Trigonal Bi2Sb2Se3Te3 from first principles

This crystal was built from Bi2Sb2Se3Te3 (R-3m; itself made from Bi2Te3 by substitution) by rearranging the Sb and Bi atoms into a pattern of space group R-3m.

r2SCAN+D3(BJ): meta-GGA DFT (VASP), gave the structure
HSE06+D3(BJ): hybrid DFT (VASP), at the r2SCAN+D3(BJ) geometry

Computing times, on virtual CPUs of a shared Intel Xeon server
Method | k-points | One run
r2SCAN+D3(BJ) (VASP) | 6×6×6 | 4 min on 16 CPUs
revTPSS (VASP) | 6×6×6 | 30 min on 4 CPUs
HSE06+D3(BJ) (VASP) | 3×3×3 | 23 min on 16 CPUs
HSE03 (VASP) | 3×3×3 | 19 min on 16 CPUs
One run is the wall time to compute the 20-atom cell from scratch, at fixed geometry with those k-points, plus any analysis of its bands, orbitals and charges, which differs between methods.

Spin-orbit coupling is left out of the properties listed below, though the crystal holds Bi, Sb and Te.

Property | r2SCAN+D3(BJ) | HSE06+D3(BJ)
Band gap (eV) | 0.25 | 0.39
Formation energy (eV/atom) | −0.268 | n/a
Volume per atom (Å³) | 30.78 | n/a

The r2SCAN+D3(BJ) gap is so narrow that the bands may be crossed or inverted.

The measured lattice constant a is 4.225 Å (Fan et al., 2016), while r2SCAN+D3(BJ) gives 4.211 Å.

In r2SCAN+D3(BJ) another ordering, of space group R-3m, lies 7 meV/atom lower.

The crystal is trigonal (R-3m). Its primitive cell in POSCAR format:
Bi2Sb2Se3Te3
1.0
4.2106 0 0
-2.1053 -3.6465 0
2.1053 1.2155 -40.0958
Se Sb Bi Te
6 4 4 6
Direct
0.6969 0.3031 0.9092
0.1955 0.8045 0.4135
0.7518 0.2482 0.7445
0.2482 0.7518 0.2555
0.8045 0.1955 0.5865
0.3031 0.6969 0.0908
0.1 0.9 0.7001
0.9 0.1 0.2999
0.15 0.85 0.5501
0.85 0.15 0.4499
0.5972 0.4028 0.2085
0.4028 0.5972 0.7915
0.649 0.351 0.0529
0.351 0.649 0.9471
0 0 0
0.5 0.5 0.5
0.0545 0.9455 0.8364
0.5524 0.4476 0.3428
0.4476 0.5524 0.6572
0.9455 0.0545 0.1636